Relaxed structures: In3Ga3P2Sb4

In In3Ga3P2Sb4, one In atom in 9 (site 3 of 3) was replaced by Al or Si. All runs used one cell of 36 atoms, in which the atoms and the lattice relaxed.

In3Ga3P2Sb4 (Cm), relaxed in HISS:
{"group": "Cm", "cell": {"a": 14.377, "b": 4.291, "c": 12.194, "beta": 115.6}, "sites": [["Ga", "2a", 0.1805, 0.5, 0.3519], ["Ga", "2a", 0.3399, 0, 0.6664], ["Ga", "2a", 0.497, 0.5, 0.9792], ["In", "2a", 0.153, 0.5, 0.8323], ["In", "2a", 0.3381, 0, 0.1677], ["In", "2a", 0.4862, 0.5, 0.505], ["P", "2a", 0.3303, 0.5, 0.5518], ["P", "2a", 0.4907, 0, 0.8667], ["Sb", "2a", 0.0097, 0.5, 0.3814], ["Sb", "2a", 0.1631, 0, 0.2102], ["Sb", "2a", 0.1723, 0, 0.7056], ["Sb", "2a", 0.3391, 0.5, 0.0318]]}

Al substituting for In (site 3 of 3) in In3Ga3P2Sb4 (Cm), 1 in 9, relaxed in r2SCAN:
36
Lattice="-7.2026 -6.4668 0.0131 -7.2026 6.4668 0.0131 5.2472 0 -11.0476" pbc="T T T"
Sb 2.682 0 -10.799
Sb -4.404 -2.14 -10.699
Sb -4.404 2.14 -10.699
In -5.148 -4.314 -9.207
In -5.186 0 -9.187
In -5.148 4.314 -9.207
Sb -0.699 -2.163 -8.71
Sb -7.945 0 -8.707
Sb -0.699 2.163 -8.71
Ga -8.403 -2.155 -7.125
Ga -1.199 0 -7.149
Ga -8.403 2.155 -7.125
Sb -3.818 -4.309 -6.823
Sb -3.828 0 -6.824
Sb -3.818 4.309 -6.823
In 2.391 0 -5.462
In -4.816 -2.157 -5.433
In -4.816 2.157 -5.433
P -7.318 -2.166 -4.917
P -0.109 0 -4.935
P -7.318 2.166 -4.917
Ga -7.719 0 -3.659
Ga -7.784 -4.325 -3.649
Ga -7.784 4.325 -3.649
Sb -3.217 -2.063 -3.183
Sb -10.349 0 -3.233
Sb -3.217 2.063 -3.183
In -4.118 -4.302 -1.852
Al -4.13 0 -1.857
In -4.118 4.302 -1.852
P -6.644 -4.318 -1.455
P -6.507 0 -1.481
P -6.644 4.318 -1.455
Ga -7.086 -2.148 -0.228
Ga 0.028 0 -0.242
Ga -7.086 2.148 -0.228

Al substituting for In (site 3 of 3) in In3Ga3P2Sb4 (Cm), 1 in 9, relaxed in PBEsol:
36
Lattice="-7.1717 -6.4326 0.0126 -7.1717 6.4326 0.0126 5.224 0 -10.9953" pbc="T T T"
Sb 2.672 0 -10.752
Sb -4.385 -2.127 -10.654
Sb -4.385 2.127 -10.654
In -5.132 -4.29 -9.163
In -5.132 4.29 -9.163
In -5.173 0 -9.141
Sb -0.705 -2.151 -8.672
Sb -7.922 0 -8.669
Sb -0.705 2.151 -8.672
Ga -8.357 -2.144 -7.088
Ga -1.185 0 -7.112
Ga -8.357 2.144 -7.088
Sb -3.797 -4.285 -6.791
Sb -3.807 0 -6.79
Sb -3.797 4.285 -6.791
In -4.801 -2.146 -5.402
In 2.372 0 -5.437
In -4.801 2.146 -5.402
P -7.289 -2.154 -4.888
P -0.112 0 -4.906
P -7.289 2.154 -4.888
Ga -7.738 -4.3 -3.635
Ga -7.677 0 -3.644
Ga -7.738 4.3 -3.635
Sb -3.193 -2.052 -3.169
Sb -10.301 0 -3.224
Sb -3.193 2.052 -3.169
In -4.109 -4.279 -1.847
Al -4.125 0 -1.848
In -4.109 4.279 -1.847
P -6.493 0 -1.47
P -6.62 -4.294 -1.445
P -6.62 4.294 -1.445
Ga -7.048 -2.136 -0.233
Ga 0.037 0 -0.246
Ga -7.048 2.136 -0.233

Al substituting for In (site 3 of 3) in In3Ga3P2Sb4 (Cm), 1 in 9, relaxed in HSE06:
36
Lattice="-7.1997 -6.464 0.0134 -7.1997 6.464 0.0134 5.2455 0 -11.0443" pbc="T T T"
Sb 2.678 0 -10.793
Sb -4.408 -2.14 -10.693
Sb -4.408 2.14 -10.693
In -5.144 -4.313 -9.204
In -5.179 0 -9.185
In -5.144 4.313 -9.204
Sb -0.694 -2.162 -8.71
Sb -7.935 0 -8.706
Sb -0.694 2.162 -8.71
Ga -1.201 0 -7.151
Ga -8.402 -2.154 -7.128
Ga -8.402 2.154 -7.128
Sb -3.822 -4.307 -6.821
Sb -3.831 0 -6.822
Sb -3.822 4.307 -6.821
In 2.395 0 -5.462
In -4.81 -2.155 -5.433
In -4.81 2.155 -5.433
P -7.311 -2.165 -4.918
P -0.103 0 -4.936
P -7.311 2.165 -4.918
Ga -7.719 0 -3.658
Ga -7.782 -4.323 -3.648
Ga -7.782 4.323 -3.648
Sb -3.22 -2.062 -3.181
Sb -10.352 0 -3.23
Sb -3.22 2.062 -3.181
In -4.113 -4.299 -1.852
Al -4.126 0 -1.855
In -4.113 4.299 -1.852
P -6.637 -4.315 -1.451
P -6.504 0 -1.477
P -6.637 4.315 -1.451
Ga -7.086 -2.148 -0.222
Ga 0.028 0 -0.236
Ga -7.086 2.148 -0.222

Al substituting for In (site 3 of 3) in In3Ga3P2Sb4 (Cm), 1 in 9, relaxed in HISS:
36
Lattice="-7.1528 -6.4168 0.0145 -7.1528 6.4168 0.0145 5.2131 0 -10.9706" pbc="T T T"
Sb 2.669 0 -10.719
Sb -4.377 -2.124 -10.617
Sb -4.377 2.124 -10.617
In -5.111 -4.283 -9.142
In -5.147 0 -9.12
In -5.111 4.283 -9.142
Sb -0.689 -2.145 -8.651
Sb -0.689 2.145 -8.651
Sb -7.881 0 -8.645
Ga -8.348 -2.139 -7.079
Ga -1.196 0 -7.102
Ga -8.348 2.139 -7.079
Sb -3.796 -4.277 -6.777
Sb -3.806 0 -6.774
Sb -3.796 4.277 -6.777
In -4.775 -2.142 -5.396
In 2.382 0 -5.423
In -4.775 2.142 -5.396
P -7.26 -2.149 -4.886
P -0.101 0 -4.904
P -7.26 2.149 -4.886
Ga -7.73 -4.291 -3.623
Ga -7.671 0 -3.634
Ga -7.73 4.291 -3.623
Sb -3.196 -2.051 -3.161
Sb -10.284 0 -3.203
Sb -3.196 2.051 -3.161
In -4.084 -4.267 -1.835
Al -4.098 0 -1.841
In -4.084 4.267 -1.835
P -6.468 0 -1.466
P -6.592 -4.283 -1.442
P -6.592 4.283 -1.442
Ga -7.043 -2.132 -0.219
Ga 0.031 0 -0.234
Ga -7.043 2.132 -0.219

Si substituting for In (site 3 of 3) in In3Ga3P2Sb4 (Cm), 1 in 9, relaxed in r2SCAN:
36
Lattice="-7.1574 -6.504 0.0054 -7.1574 6.504 0.0054 5.2024 0 -11.0519" pbc="T T T"
Sb 2.616 0 -10.814
Sb -4.344 -2.131 -10.721
Sb -4.344 2.131 -10.721
In -5.14 -4.297 -9.236
In -5.191 0 -9.217
In -5.14 4.297 -9.236
Sb -0.723 -2.186 -8.701
Sb -7.952 0 -8.721
Sb -0.723 2.186 -8.701
Ga -1.192 0 -7.16
Ga -8.362 -2.163 -7.137
Ga -8.362 2.163 -7.137
Sb -3.822 -4.332 -6.829
Sb -3.833 0 -6.843
Sb -3.822 4.332 -6.829
In -4.83 -2.157 -5.459
In 2.374 0 -5.458
In -4.83 2.157 -5.459
P -7.32 -2.191 -4.917
P -0.127 0 -4.935
P -7.32 2.191 -4.917
Ga -7.715 -4.382 -3.663
Ga -7.621 0 -3.705
Ga -7.715 4.382 -3.663
Sb -3.243 -2.052 -3.169
Sb -10.261 0 -3.241
Sb -3.243 2.052 -3.169
Si -4.074 0 -1.864
In -4.094 -4.343 -1.83
In -4.094 4.343 -1.83
P -6.617 -4.358 -1.459
P -6.367 0 -1.497
P -6.617 4.358 -1.459
Ga 0.047 0 -0.278
Ga -6.962 -2.186 -0.241
Ga -6.962 2.186 -0.241

Si substituting for In (site 3 of 3) in In3Ga3P2Sb4 (Cm), 1 in 9, relaxed in PBEsol:
36
Lattice="-7.1259 -6.4703 0.0049 -7.1259 6.4703 0.0049 5.1788 0 -10.9894" pbc="T T T"
Sb -4.32 -2.116 -10.667
Sb 2.604 0 -10.748
Sb -4.32 2.116 -10.667
In -5.12 -4.269 -9.185
In -5.177 0 -9.165
In -5.12 4.269 -9.185
Sb -0.727 -2.176 -8.657
Sb -7.928 0 -8.675
Sb -0.727 2.176 -8.657
Ga -8.32 -2.15 -7.093
Ga -1.179 0 -7.119
Ga -8.32 2.15 -7.093
Sb -3.804 -4.31 -6.789
Sb -3.814 0 -6.805
Sb -3.804 4.31 -6.789
In -4.815 -2.146 -5.426
In 2.353 0 -5.426
In -4.815 2.146 -5.426
P -7.291 -2.179 -4.881
P -0.132 0 -4.9
P -7.291 2.179 -4.881
Ga -7.579 0 -3.68
Ga -7.676 -4.356 -3.643
Ga -7.676 4.356 -3.643
Sb -3.224 -2.047 -3.154
Sb -10.211 0 -3.23
Sb -3.224 2.047 -3.154
Si -4.056 0 -1.855
In -4.082 -4.324 -1.822
In -4.082 4.324 -1.822
P -6.342 0 -1.486
P -6.591 -4.334 -1.446
P -6.591 4.334 -1.446
Ga 0.046 0 -0.278
Ga -6.922 -2.169 -0.248
Ga -6.922 2.169 -0.248

Si substituting for In (site 3 of 3) in In3Ga3P2Sb4 (Cm), 1 in 9, relaxed in HSE06:
36
Lattice="-7.1525 -6.5027 0.0051 -7.1525 6.5027 0.0051 5.1985 0 -11.0569" pbc="T T T"
Sb 2.61 0 -10.821
Sb -4.349 -2.133 -10.723
Sb -4.349 2.133 -10.723
In -5.138 -4.299 -9.24
In -5.187 0 -9.222
In -5.138 4.299 -9.24
Sb -0.721 -2.185 -8.706
Sb -7.944 0 -8.727
Sb -0.721 2.185 -8.706
Ga -1.193 0 -7.167
Ga -8.356 -2.162 -7.145
Ga -8.356 2.162 -7.145
Sb -3.823 -4.331 -6.833
Sb -3.836 0 -6.847
Sb -3.823 4.331 -6.833
In -4.824 -2.156 -5.462
In 2.376 0 -5.461
In -4.824 2.156 -5.462
P -7.312 -2.19 -4.922
P -0.124 0 -4.941
P -7.312 2.19 -4.922
Ga -7.707 -4.38 -3.665
Ga -7.616 0 -3.708
Ga -7.707 4.38 -3.665
Sb -3.245 -2.049 -3.169
Sb -10.26 0 -3.241
Sb -3.245 2.049 -3.169
Si -4.072 0 -1.863
In -4.089 -4.34 -1.831
In -4.089 4.34 -1.831
P -6.609 -4.355 -1.458
P -6.363 0 -1.495
P -6.609 4.355 -1.458
Ga 0.05 0 -0.273
Ga -6.957 -2.185 -0.235
Ga -6.957 2.185 -0.235

Si substituting for In (site 3 of 3) in In3Ga3P2Sb4 (Cm), 1 in 9, relaxed in HISS:
36
Lattice="-7.1043 -6.4623 0.0045 -7.1043 6.4623 0.0045 5.1625 0 -10.9778" pbc="T T T"
Sb 2.595 0 -10.741
Sb -4.322 -2.124 -10.647
Sb -4.322 2.124 -10.647
In -5.103 -4.275 -9.173
In -5.149 0 -9.164
In -5.103 4.275 -9.173
Sb -7.887 0 -8.665
Sb -0.715 -2.17 -8.644
Sb -0.715 2.17 -8.644
Ga -8.303 -2.149 -7.096
Ga -1.19 0 -7.116
Ga -8.303 2.149 -7.096
Sb -3.799 -4.306 -6.783
Sb -3.814 0 -6.802
Sb -3.799 4.306 -6.783
In -4.788 -2.143 -5.424
In 2.361 0 -5.419
In -4.788 2.143 -5.424
P -7.26 -2.176 -4.89
P -0.122 0 -4.906
P -7.26 2.176 -4.89
Ga -7.568 0 -3.682
Ga -7.657 -4.353 -3.64
Ga -7.657 4.353 -3.64
Sb -10.192 0 -3.215
Sb -3.223 -2.035 -3.147
Sb -3.223 2.035 -3.147
In -4.06 -4.311 -1.82
Si -4.045 0 -1.848
In -4.06 4.311 -1.82
P -6.326 0 -1.484
P -6.563 -4.329 -1.449
P -6.563 4.329 -1.449
Ga 0.051 0 -0.271
Ga -6.914 -2.173 -0.235
Ga -6.914 2.173 -0.235
